Computed properties of Fe3B4 (Immm)

The starting structure is a calculated one from the Alexandria database (agm002137362).

We optimised the atoms and lattice with plane-wave PBEsol in our DFT code, keeping the symmetry. We then ran the hybrid HSE06 (our DFT code) and r2SCAN (VASP) on the result. For comparison we relaxed it with the machine-learned potential PET-OMat-S.

Computing times, on virtual CPUs of a shared AMD EPYC server
Method | k-points | One run
PBEsol (our DFT code) | 13×13×13 | 1.9 min on 1 CPU
r2SCAN (VASP) | 13×13×13 | not given
HSE06 (our DFT code) | 12×12×12 | 83 s on 16 CPUs
PET-OMat-S | n/a | under 1 s on 1 CPU
PBEsol+DMFT (w2dynamics) | 12×12×12 | not given
One run is the wall time to compute the 7-atom cell from scratch, at fixed geometry with those k-points, plus any analysis of its bands, orbitals and charges, which differs between methods. DMFT's k-points and times are for primitive cells, which can have fewer atoms, and one run covers its bands and all the iterations of its loop.

HSE06 tends to make a metal's bands too wide and its moments too large, so a GGA is often nearer to measurement. The density of states is a broadened average over interpolated bands, and can be 20% or more from the value at the Fermi level itself. Bulk Fe3B4 was computed with parallel spins. At its relaxed geometry under PBEsol, the lower of two antiparallel starts ends about 15 meV per magnetic atom higher, and no other order was tried.

Property | PBEsol | HSE06 | PET-OMat-S | r2SCAN
Formation energy (eV/atom) | −0.334 | n/a | −0.265 | n/a
Spin moment per atom (μB) | 0.49 | 0.78 | n/a | 0.67
Volume per atom (Å³) | 7.50 | n/a | 7.63 | n/a
Bulk modulus (GPa) | 294 | n/a | 275 | n/a
Density of states at E_F (states/eV per atom) | 0.59 | 0.18 | n/a | 0.40
Shear modulus (GPa) | 145 | n/a | 125 | n/a

It has no band gap in PBEsol, and the states at the Fermi level are mainly Fe d. It has none in HSE06 either. Dynamical mean-field theory (PBEsol+DMFT in w2dynamics; U = 6.6 eV and J = 0.82 eV on Fe d) describes the paramagnet at 600 K. Such results depend on U and J. The paramagnet is a metal whose quasiparticles are damped, so its mass enhancement is rough. It has a mass enhancement of 2.4 and unscreened d moments of up to 0.8 μB.

At 0 K, PBEsol finds no imaginary vibration at the zone centre.

The crystal is orthorhombic (Immm). Its primitive cell in JSON:
{"lattice_angstrom": [[-2.822, 0.0, 0.0], [0.0, 2.9565, 0.0], [1.411, -1.4782, -6.2929]], "species": ["B", "B", "B", "B", "Fe", "Fe", "Fe"], "fractional": [[0.5678, 0.5678, 0.1356], [0.4322, 0.4322, 0.8644], [0.3533, 0.8533, 0.7067], [0.6467, 0.1467, 0.2933], [0.0, 0.0, 0.0], [0.1849, 0.6849, 0.3698], [0.8151, 0.3151, 0.6302]]}